Relaxed structures: Pd2Al

In Pd2Al, one Pd atom in 16 (site 2 of 2) was replaced by Fe, Ga or Sb. All runs used one cell of 24 atoms, in which the atoms and the lattice relaxed.

Pd2Al (Pnma), relaxed in HSE06:
{"group": "Pnma", "cell": {"a": 5.441, "b": 4.069, "c": 7.774}, "sites": [["Al", "4c", 0.1994, 0.75, 0.8947], ["Pd", "4c", 0.0396, 0.75, 0.209], ["Pd", "4c", 0.1647, 0.75, 0.5669]]}

Pd2Al (Pnma), relaxed in HISS:
{"group": "Pnma", "cell": {"a": 5.445, "b": 4.06, "c": 7.753}, "sites": [["Al", "4c", 0.2008, 0.75, 0.8942], ["Pd", "4c", 0.0391, 0.75, 0.2078], ["Pd", "4c", 0.1642, 0.75, 0.5668]]}

Fe substituting for Pd (site 2 of 2) in Pd2Al (Pnma), 1 in 16, spin-polarized, relaxed in r2SCAN:
24
Lattice="-5.4305 4.0466 0.0492 5.4305 4.0466 -0.0492 0.0709 4.0466 -7.8189" pbc="T T T"
Fe -1.833 9.105 -7.282
Pd 3.725 9.105 -7.334
Al 0.957 5.058 -6.976
Al 1.232 9.105 -6.986
Pd -0.247 7.209 -6.226
Pd -0.247 11.001 -6.226
Pd 2.501 7.013 -5.59
Pd -2.93 7.15 -5.541
Al -1.681 5.058 -4.739
Al -1.607 9.105 -4.651
Pd 0.874 5.058 -4.434
Pd 0.971 9.105 -4.427
Pd -0.861 3.057 -3.408
Pd -0.861 7.06 -3.408
Al 1.692 3.037 -3.078
Al 1.692 7.08 -3.078
Pd 2.987 5.058 -2.272
Pd -2.399 5.058 -2.159
Pd -5.137 5.058 -1.638
Pd 0.294 5.058 -1.594
Al -1.021 3 -0.888
Al -1.021 7.117 -0.888
Pd 1.886 2.982 -0.501
Pd -3.544 3.088 -0.452

Fe substituting for Pd (site 2 of 2) in Pd2Al (Pnma), 1 in 16, spin-polarized, relaxed in PBEsol:
24
Lattice="-5.3776 4.0397 0.0254 5.3776 4.0397 -0.0254 0.0364 4.0397 -7.7665" pbc="T T T"
Pd 3.646 9.089 -7.259
Fe -1.826 9.089 -7.227
Al 1.121 9.089 -6.97
Al 0.984 5.05 -6.944
Pd -0.249 7.152 -6.139
Pd -0.249 11.027 -6.139
Pd 2.471 7.012 -5.579
Pd -2.907 7.127 -5.554
Al -1.677 5.05 -4.695
Al -1.619 9.089 -4.642
Pd 0.872 5.05 -4.407
Pd 0.948 9.089 -4.408
Pd -0.88 3.048 -3.372
Pd -0.88 7.051 -3.372
Al 1.673 3.03 -3.073
Al 1.673 7.07 -3.073
Pd 2.941 5.05 -2.225
Pd -2.408 5.05 -2.129
Pd -5.118 5.05 -1.661
Pd 0.267 5.05 -1.634
Al -1.013 3.02 -0.837
Al -1.013 7.079 -0.837
Pd 1.84 2.995 -0.51
Pd -3.538 3.064 -0.485

Fe substituting for Pd (site 2 of 2) in Pd2Al (Pnma), 1 in 16, spin-polarized, relaxed in HSE06:
24
Lattice="-5.5081 3.9947 0.04 5.5081 3.9947 -0.04 0.0583 3.9947 -7.8582" pbc="T T T"
Fe -1.906 8.988 -7.389
Pd 3.775 8.988 -7.373
Al 0.921 4.993 -6.97
Al 1.322 8.988 -6.979
Pd -0.264 7.155 -6.29
Pd -0.264 10.822 -6.29
Pd 2.535 6.881 -5.587
Pd -2.973 7.101 -5.547
Al -1.689 4.993 -4.808
Al -1.564 8.988 -4.652
Pd 0.858 4.993 -4.432
Pd 0.998 8.988 -4.443
Pd -0.867 3.028 -3.433
Pd -0.867 6.959 -3.433
Al 1.669 3.004 -3.062
Al 1.669 6.983 -3.062
Pd 3.028 4.993 -2.305
Pd -2.435 4.993 -2.218
Pd -5.202 4.993 -1.634
Pd 0.288 4.993 -1.543
Al -1.078 2.946 -0.936
Al -1.078 7.041 -0.936
Pd 1.91 2.937 -0.489
Pd -3.598 3.055 -0.449

Fe substituting for Pd (site 2 of 2) in Pd2Al (Pnma), 1 in 16, spin-polarized, relaxed in HISS:
24
Lattice="-5.5225 3.9815 0.0387 5.5225 3.9815 -0.0387 0.0567 3.9815 -7.8446" pbc="T T T"
Fe -1.917 8.958 -7.382
Pd 3.786 8.958 -7.366
Al 0.915 4.977 -6.945
Al 1.353 8.958 -6.948
Pd -0.264 7.143 -6.299
Pd -0.264 10.774 -6.299
Pd 2.543 6.853 -5.559
Pd -2.979 7.082 -5.521
Al -1.684 4.977 -4.81
Al -1.551 8.958 -4.641
Pd 0.853 4.977 -4.416
Pd 0.998 8.958 -4.429
Pd -0.861 3.017 -3.433
Pd -0.861 6.936 -3.433
Al 1.661 2.994 -3.046
Al 1.661 6.96 -3.046
Pd 3.031 4.977 -2.315
Pd -2.444 4.977 -2.238
Pd -5.213 4.977 -1.621
Pd 0.278 4.977 -1.51
Al -1.097 2.927 -0.956
Al -1.097 7.027 -0.956
Pd 1.918 2.926 -0.482
Pd -3.605 3.046 -0.444

Ga substituting for Pd (site 2 of 2) in Pd2Al (Pnma), 1 in 16, relaxed in r2SCAN:
24
Lattice="-5.4695 4.0193 0.06 5.4695 4.0193 -0.06 0.086 4.0193 -7.8693" pbc="T T T"
Ga -1.909 9.043 -7.368
Pd 3.795 9.043 -7.421
Al 0.899 5.024 -6.955
Al 1.366 9.043 -6.975
Pd -0.283 7.247 -6.336
Pd -0.283 10.84 -6.336
Pd 2.498 6.949 -5.583
Pd -2.972 7.119 -5.523
Al -1.679 5.024 -4.805
Al -1.573 9.043 -4.655
Pd 0.857 5.024 -4.439
Pd 0.985 9.043 -4.437
Pd -0.842 3.044 -3.449
Pd -0.842 7.004 -3.449
Al 1.687 3.021 -3.066
Al 1.687 7.027 -3.066
Pd 3.034 5.024 -2.311
Pd -2.377 5.024 -2.211
Pd -5.131 5.024 -1.623
Pd 0.336 5.024 -1.543
Al -1.031 2.961 -0.96
Al -1.031 7.087 -0.96
Pd 1.921 2.939 -0.48
Pd -3.548 3.09 -0.42

Ga substituting for Pd (site 2 of 2) in Pd2Al (Pnma), 1 in 16, relaxed in PBEsol:
24
Lattice="-5.4251 4.0022 0.0683 5.4251 4.0022 -0.0683 0.0974 4.0022 -7.8546" pbc="T T T"
Pd 3.757 9.005 -7.4
Ga -1.876 9.005 -7.333
Al 0.898 5.003 -6.961
Al 1.319 9.005 -6.993
Pd -0.275 7.19 -6.287
Pd -0.275 10.82 -6.287
Pd 2.48 6.928 -5.6
Pd -2.945 7.08 -5.531
Al -1.666 5.003 -4.78
Al -1.585 9.005 -4.623
Pd 0.87 5.003 -4.444
Pd 0.975 9.005 -4.444
Pd -0.834 3.033 -3.432
Pd -0.834 6.972 -3.432
Al 1.699 3.006 -3.079
Al 1.699 7 -3.079
Pd 3.025 5.003 -2.282
Pd -2.344 5.003 -2.175
Pd -5.077 5.003 -1.641
Pd 0.35 5.003 -1.596
Al -0.995 2.949 -0.937
Al -0.995 7.056 -0.937
Pd 1.898 2.93 -0.491
Pd -3.527 3.073 -0.423

Ga substituting for Pd (site 2 of 2) in Pd2Al (Pnma), 1 in 16, relaxed in HSE06:
24
Lattice="-5.535 3.9769 0.0531 5.535 3.9769 -0.0531 0.0771 3.9769 -7.8765" pbc="T T T"
Ga -1.983 8.948 -7.375
Pd 3.847 8.948 -7.424
Al 1.434 8.948 -6.96
Al 0.886 4.971 -6.933
Pd -0.296 7.22 -6.394
Pd -0.296 10.676 -6.394
Pd 2.533 6.858 -5.56
Pd -3.002 7.061 -5.506
Al -1.683 4.971 -4.822
Al -1.542 8.948 -4.666
Pd 0.845 4.971 -4.436
Pd 1.002 8.948 -4.431
Pd -0.843 3.012 -3.459
Pd -0.843 6.93 -3.459
Al 1.664 2.994 -3.046
Al 1.664 6.949 -3.046
Pd 3.06 4.971 -2.341
Pd -2.413 4.971 -2.248
Pd -5.194 4.971 -1.598
Pd 0.325 4.971 -1.491
Al -1.084 2.925 -0.996
Al -1.084 7.017 -0.996
Pd 1.963 2.901 -0.468
Pd -3.572 3.064 -0.415

Ga substituting for Pd (site 2 of 2) in Pd2Al (Pnma), 1 in 16, relaxed in HISS:
24
Lattice="-5.553 3.9585 0.0491 5.553 3.9585 -0.0491 0.0719 3.9585 -7.8494" pbc="T T T"
Ga -2.007 8.907 -7.35
Pd 3.862 8.907 -7.395
Al 0.885 4.948 -6.903
Al 1.459 8.907 -6.925
Pd -0.297 7.207 -6.393
Pd -0.297 10.606 -6.393
Pd 2.546 6.817 -5.529
Pd -3.007 7.038 -5.48
Al -1.688 4.948 -4.808
Al -1.523 8.907 -4.661
Pd 0.834 4.948 -4.421
Pd 1.011 8.907 -4.411
Pd -0.844 2.996 -3.45
Pd -0.844 6.9 -3.45
Al 1.652 2.982 -3.026
Al 1.652 6.914 -3.026
Pd -2.429 4.948 -2.255
Pd 3.061 4.948 -2.347
Pd -5.22 4.948 -1.582
Pd 0.314 4.948 -1.459
Al -1.105 2.912 -1.002
Al -1.105 6.984 -1.002
Pd 1.976 2.885 -0.462
Pd -3.577 3.052 -0.413

Sb substituting for Pd (site 2 of 2) in Pd2Al (Pnma), 1 in 16, relaxed in r2SCAN:
24
Lattice="-5.4897 4.0801 0.0444 5.4897 4.0801 -0.0444 0.064 4.0801 -7.898" pbc="T T T"
Sb -1.911 9.18 -7.387
Pd 3.766 9.18 -7.449
Al 0.802 5.1 -7.002
Al 1.352 9.18 -6.967
Pd -0.24 7.276 -6.335
Pd -0.24 11.084 -6.335
Pd 2.53 7.083 -5.571
Pd -2.96 7.197 -5.526
Al -1.657 5.1 -4.833
Al -1.605 9.18 -4.549
Pd 0.963 9.18 -4.466
Pd 0.897 5.1 -4.45
Pd -0.846 3.108 -3.466
Pd -0.846 7.093 -3.466
Al 1.687 3.067 -3.095
Al 1.687 7.133 -3.095
Pd -2.431 5.1 -2.282
Pd 2.999 5.1 -2.277
Pd -5.155 5.1 -1.686
Pd 0.281 5.1 -1.553
Al -1.017 2.934 -0.998
Al -1.017 7.267 -0.998
Pd 1.865 3.021 -0.495
Pd -3.625 3.099 -0.45

Sb substituting for Pd (site 2 of 2) in Pd2Al (Pnma), 1 in 16, relaxed in PBEsol:
24
Lattice="-5.4433 4.064 0.0525 5.4433 4.064 -0.0525 0.0752 4.064 -7.8778" pbc="T T T"
Sb -1.871 9.144 -7.357
Pd 3.734 9.144 -7.421
Al 0.81 5.08 -6.999
Al 1.315 9.144 -6.974
Pd -0.233 7.23 -6.287
Pd -0.233 11.058 -6.287
Pd 2.514 7.056 -5.583
Pd -2.93 7.168 -5.531
Al -1.648 5.08 -4.806
Al -1.614 9.144 -4.521
Pd 0.957 9.144 -4.469
Pd 0.909 5.08 -4.445
Pd -0.841 3.098 -3.453
Pd -0.841 7.062 -3.453
Al 1.694 3.052 -3.1
Al 1.694 7.108 -3.1
Pd -2.398 5.08 -2.244
Pd 2.987 5.08 -2.247
Pd -5.099 5.08 -1.703
Pd 0.292 5.08 -1.598
Al -0.987 2.92 -0.979
Al -0.987 7.24 -0.979
Pd 1.839 3.011 -0.499
Pd -3.604 3.085 -0.447

Sb substituting for Pd (site 2 of 2) in Pd2Al (Pnma), 1 in 16, relaxed in HSE06:
24
Lattice="-5.5502 4.0521 0.0367 5.5502 4.0521 -0.0367 0.0538 4.0521 -7.8702" pbc="T T T"
Sb -1.975 9.117 -7.359
Pd 3.81 9.117 -7.419
Al 0.796 5.065 -6.949
Al 1.405 9.117 -6.927
Pd -0.251 7.262 -6.363
Pd -0.251 10.972 -6.363
Pd 2.561 7.012 -5.526
Pd -2.989 7.17 -5.489
Al -1.669 5.065 -4.823
Al -1.552 9.117 -4.547
Pd 0.876 5.065 -4.428
Pd 0.987 9.117 -4.443
Pd -0.847 3.091 -3.46
Pd -0.847 7.039 -3.46
Al 1.661 3.049 -3.067
Al 1.661 7.081 -3.067
Pd -2.466 5.065 -2.296
Pd 3.016 5.065 -2.31
Pd -5.22 5.065 -1.646
Pd 0.259 5.065 -1.473
Al -1.074 2.909 -1.025
Al -1.074 7.222 -1.025
Pd 1.915 2.991 -0.489
Pd -3.635 3.088 -0.452

Sb substituting for Pd (site 2 of 2) in Pd2Al (Pnma), 1 in 16, relaxed in HISS:
24
Lattice="-5.5695 4.0331 0.0341 5.5695 4.0331 -0.0341 0.0505 4.0331 -7.8408" pbc="T T T"
Pd 3.825 9.074 -7.389
Sb -1.999 9.074 -7.33
Al 0.796 5.041 -6.915
Al 1.429 9.074 -6.895
Pd -0.252 7.247 -6.357
Pd -0.252 10.902 -6.357
Pd 2.572 6.969 -5.497
Pd -2.998 7.147 -5.463
Al -1.676 5.041 -4.805
Al -1.527 9.074 -4.539
Pd 0.864 5.041 -4.414
Pd 1.001 9.074 -4.421
Pd -0.847 3.075 -3.449
Pd -0.847 7.007 -3.449
Al 1.651 3.039 -3.049
Al 1.651 7.044 -3.049
Pd -2.479 5.041 -2.296
Pd 3.019 5.041 -2.32
Pd -5.247 5.041 -1.626
Pd 0.248 5.041 -1.438
Al -1.094 2.896 -1.03
Al -1.094 7.187 -1.03
Pd 1.932 2.973 -0.485
Pd -3.638 3.076 -0.451
